Relaxed structures: MgGeP2

In MgGeP2, one Mg atom in 10 was replaced by Zr or Ir. All runs used one cell of 40 atoms, in which the atoms and the lattice relaxed.

MgGeP2 (I-42d), relaxed in HISS:
{"group": "I-42d", "cell": {"a": 5.741, "c": 10.55}, "sites": [["Ge", "4b", 0, 0, 0.5], ["Mg", "4a", 0, 0, 0], ["P", "8d", 0.2177, 0.75, 0.625]]}

Zr substituting for Mg in MgGeP2 (I-42d), 1 in 10, spin-polarized, relaxed in r2SCAN:
{"group": "I-4", "cell": {"a": 12.9, "c": 10.684}, "sites": [["Ge", "2b", 0, 0, 0.5], ["Ge", "2c", 0, 0.5, 0.25], ["Ge", "8g", 0.1005, 0.6984, 0.003], ["Ge", "8g", 0.1006, 0.2013, 0.7477], ["Mg", "2d", 0, 0.5, 0.75], ["Mg", "8g", 0.0989, 0.1998, 0.2502], ["Mg", "8g", 0.1007, 0.7, 0.4999], ["P", "8g", 0.0384, 0.3562, 0.1261], ["P", "8g", 0.0437, 0.8364, 0.8758], ["P", "8g", 0.0564, 0.8621, 0.3757], ["P", "8g", 0.0616, 0.3448, 0.6234], ["P", "8g", 0.2386, 0.7557, 0.1266], ["Zr", "2a", 0, 0, 0]]}

Zr substituting for Mg in MgGeP2 (I-42d), 1 in 10, spin-polarized, relaxed in PBEsol:
{"group": "I-4", "cell": {"a": 12.886, "c": 10.636}, "sites": [["Ge", "2b", 0, 0, 0.5], ["Ge", "2c", 0, 0.5, 0.25], ["Ge", "8g", 0.1008, 0.2011, 0.7475], ["Ge", "8g", 0.1009, 0.6985, 0.0038], ["Mg", "2d", 0, 0.5, 0.75], ["Mg", "8g", 0.0984, 0.199, 0.2489], ["Mg", "8g", 0.1005, 0.6998, 0.5001], ["P", "8g", 0.0387, 0.3562, 0.1261], ["P", "8g", 0.0427, 0.8373, 0.8776], ["P", "8g", 0.0562, 0.8618, 0.3759], ["P", "8g", 0.0617, 0.345, 0.6236], ["P", "8g", 0.2393, 0.7553, 0.1275], ["Zr", "2a", 0, 0, 0]]}

Zr substituting for Mg in MgGeP2 (I-42d), 1 in 10, spin-polarized, relaxed in r2SCAN+D3(BJ)-ATM:
{"group": "I-4", "cell": {"a": 12.858, "c": 10.628}, "sites": [["Ge", "2b", 0, 0, 0.5], ["Ge", "2c", 0, 0.5, 0.25], ["Ge", "8g", 0.1005, 0.6984, 0.003], ["Ge", "8g", 0.1006, 0.2014, 0.7476], ["Mg", "2d", 0, 0.5, 0.75], ["Mg", "8g", 0.0989, 0.1997, 0.2503], ["Mg", "8g", 0.1007, 0.7001, 0.4998], ["P", "8g", 0.0386, 0.3561, 0.1262], ["P", "8g", 0.0439, 0.8363, 0.8756], ["P", "8g", 0.0564, 0.8621, 0.3757], ["P", "8g", 0.0613, 0.3449, 0.6233], ["P", "8g", 0.2387, 0.7557, 0.1266], ["Zr", "2a", 0, 0, 0]]}

Zr substituting for Mg in MgGeP2 (I-42d), 1 in 10, spin-polarized, relaxed in HISS:
{"group": "I-4", "cell": {"a": 12.86, "c": 10.589}, "sites": [["Ge", "2b", 0, 0, 0.5], ["Ge", "2c", 0, 0.5, 0.25], ["Ge", "8g", 0.1002, 0.6984, 0.0022], ["Ge", "8g", 0.1004, 0.2015, 0.748], ["Mg", "2d", 0, 0.5, 0.75], ["Mg", "8g", 0.0994, 0.1999, 0.2508], ["Mg", "8g", 0.1009, 0.7002, 0.4995], ["P", "8g", 0.0375, 0.3565, 0.1261], ["P", "8g", 0.0436, 0.8346, 0.8745], ["P", "8g", 0.057, 0.8632, 0.3753], ["P", "8g", 0.062, 0.3442, 0.6232], ["P", "8g", 0.2373, 0.7563, 0.126], ["Zr", "2a", 0, 0, 0]]}

Zr substituting for Mg in MgGeP2 (I-42d), 1 in 10, spin-polarized, relaxed in HSE06:
{"group": "I-4", "cell": {"a": 12.894, "c": 10.673}, "sites": [["Ge", "2b", 0, 0, 0.5], ["Ge", "2c", 0, 0.5, 0.25], ["Ge", "8g", 0.1004, 0.6985, 0.0027], ["Ge", "8g", 0.1005, 0.2014, 0.7478], ["Mg", "2d", 0, 0.5, 0.75], ["Mg", "8g", 0.099, 0.1997, 0.2502], ["Mg", "8g", 0.1007, 0.7001, 0.4997], ["P", "8g", 0.0383, 0.3562, 0.1261], ["P", "8g", 0.0435, 0.836, 0.8756], ["P", "8g", 0.0565, 0.8623, 0.3755], ["P", "8g", 0.0616, 0.3447, 0.6233], ["P", "8g", 0.2384, 0.7558, 0.1265], ["Zr", "2a", 0, 0, 0]]}

Ir substituting for Mg in MgGeP2 (I-42d), 1 in 10, relaxed in r2SCAN:
{"group": "I-4", "cell": {"a": 12.851, "c": 10.532}, "sites": [["Ge", "2b", 0, 0, 0.5], ["Ge", "2c", 0, 0.5, 0.25], ["Ge", "8g", 0.0993, 0.1972, 0.7561], ["Ge", "8g", 0.1035, 0.6983, 0.0014], ["Ir", "2a", 0, 0, 0], ["Mg", "2d", 0, 0.5, 0.75], ["Mg", "8g", 0.0958, 0.1966, 0.2401], ["Mg", "8g", 0.0992, 0.7005, 0.5007], ["P", "8g", 0.0369, 0.3574, 0.1226], ["P", "8g", 0.0408, 0.8488, 0.8956], ["P", "8g", 0.0557, 0.8621, 0.3738], ["P", "8g", 0.0617, 0.3419, 0.6299], ["P", "8g", 0.2408, 0.7527, 0.1293]]}

Ir substituting for Mg in MgGeP2 (I-42d), 1 in 10, relaxed in PBEsol:
{"group": "I-4", "cell": {"a": 12.846, "c": 10.479}, "sites": [["Ge", "2a", 0, 0, 0], ["Ge", "2c", 0, 0.5, 0.25], ["Ge", "8g", 0.099, 0.8031, 0.7438], ["Ge", "8g", 0.1038, 0.3015, 0.4988], ["Ir", "2b", 0, 0, 0.5], ["Mg", "2d", 0, 0.5, 0.75], ["Mg", "8g", 0.0954, 0.8038, 0.2606], ["Mg", "8g", 0.0992, 0.2996, 0.9991], ["P", "8g", 0.0369, 0.6427, 0.3778], ["P", "8g", 0.0405, 0.1506, 0.6038], ["P", "8g", 0.0556, 0.1382, 0.126], ["P", "8g", 0.0616, 0.658, 0.8698], ["P", "8g", 0.2411, 0.2474, 0.3701]]}

Ir substituting for Mg in MgGeP2 (I-42d), 1 in 10, relaxed in r2SCAN+D3(BJ)-ATM:
{"group": "I-4", "cell": {"a": 12.811, "c": 10.474}, "sites": [["Ge", "2b", 0, 0, 0.5], ["Ge", "2c", 0, 0.5, 0.25], ["Ge", "8g", 0.0992, 0.1972, 0.7562], ["Ge", "8g", 0.1036, 0.6981, 0.0014], ["Ir", "2a", 0, 0, 0], ["Mg", "2d", 0, 0.5, 0.75], ["Mg", "8g", 0.0958, 0.1964, 0.2398], ["Mg", "8g", 0.0992, 0.7006, 0.5005], ["P", "8g", 0.037, 0.3574, 0.1225], ["P", "8g", 0.0409, 0.8485, 0.8955], ["P", "8g", 0.0556, 0.862, 0.3737], ["P", "8g", 0.0614, 0.3419, 0.6299], ["P", "8g", 0.241, 0.7525, 0.1294]]}

Ir substituting for Mg in MgGeP2 (I-42d), 1 in 10, relaxed in HSE06:
{"group": "I-4", "cell": {"a": 12.847, "c": 10.511}, "sites": [["Ge", "2b", 0, 0, 0.5], ["Ge", "2c", 0, 0.5, 0.25], ["Ge", "8g", 0.0994, 0.197, 0.7567], ["Ge", "8g", 0.1037, 0.6981, 0.0014], ["Ir", "2a", 0, 0, 0], ["Mg", "2d", 0, 0.5, 0.75], ["Mg", "8g", 0.0956, 0.1961, 0.239], ["Mg", "8g", 0.0991, 0.7006, 0.5006], ["P", "8g", 0.0367, 0.3576, 0.1224], ["P", "8g", 0.0404, 0.8481, 0.8963], ["P", "8g", 0.0557, 0.8622, 0.3735], ["P", "8g", 0.0618, 0.3417, 0.6303], ["P", "8g", 0.2409, 0.7524, 0.1294]]}
